Relaxed structures: RbLuSe2

Films of RbLuSe2 with (11-20) faces were cut to different thicknesses. Each has the bulk's composition, and bare surfaces. The in-plane lattice was held at the bulk's, and all atoms relaxed.

RbLuSe2 (R-3m), relaxed in PBE (VASP):
{"group": "R-3m", "cell": {"a": 4.164, "c": 23.935}, "sites": [["Lu", "3b", 0, 0, 0.5], ["Rb", "3a", 0, 0, 0], ["Se", "6c", 0, 0, 0.2306]]}

The (11-20) surface of RbLuSe2 (R-3m), 4.2 Å film, relaxed in PBE (VASP):
8
Lattice="8.3327 0 0 -2.0813 6.9062 0 0 0 15.0822" pbc="T T F"
Rb -1.041 3.453 6.213
Se 2.082 1.356 6.351
Se 4.169 5.55 6.351
Lu 4.166 0 7.422
Lu 3.126 3.453 7.66
Se 5.21 2.097 8.732
Se 1.042 4.809 8.732
Rb 0 0 8.869

The (11-20) surface of RbLuSe2 (R-3m), 6.2 Å film, relaxed in PBE (VASP):
12
Lattice="8.3327 0 0 -2.0813 6.9062 0 0 0 17.1644" pbc="T T F"
Rb -1.041 3.453 6.027
Se 2.185 1.722 6.434
Se 4.066 5.185 6.434
Lu 4.166 0 6.873
Rb 0 0 8.582
Se 5.421 1.747 8.582
Lu 3.126 3.453 8.582
Se 0.831 5.159 8.582
Lu 4.166 0 10.292
Se 2.185 1.722 10.731
Se 4.066 5.185 10.731
Rb -1.041 3.453 11.137

The (11-20) surface of RbLuSe2 (R-3m), 8.3 Å film, relaxed in PBE (VASP):
16
Lattice="8.3327 0 0 -2.0813 6.9062 0 0 0 19.2466" pbc="T T F"
Rb -1.041 3.453 6.108
Se 2.215 1.68 6.334
Se 4.037 5.226 6.334
Lu 4.166 0 7.097
Rb 0 0 8.315
Lu 3.126 3.453 8.252
Se 5.352 1.739 8.725
Se 0.899 5.167 8.725
Se 1.94 1.714 10.522
Se 4.311 5.192 10.522
Rb -1.041 3.453 10.931
Lu 4.166 0 10.994
Lu 3.126 3.453 12.149
Se 5.077 1.773 12.912
Se 1.174 5.133 12.912
Rb 0 0 13.138
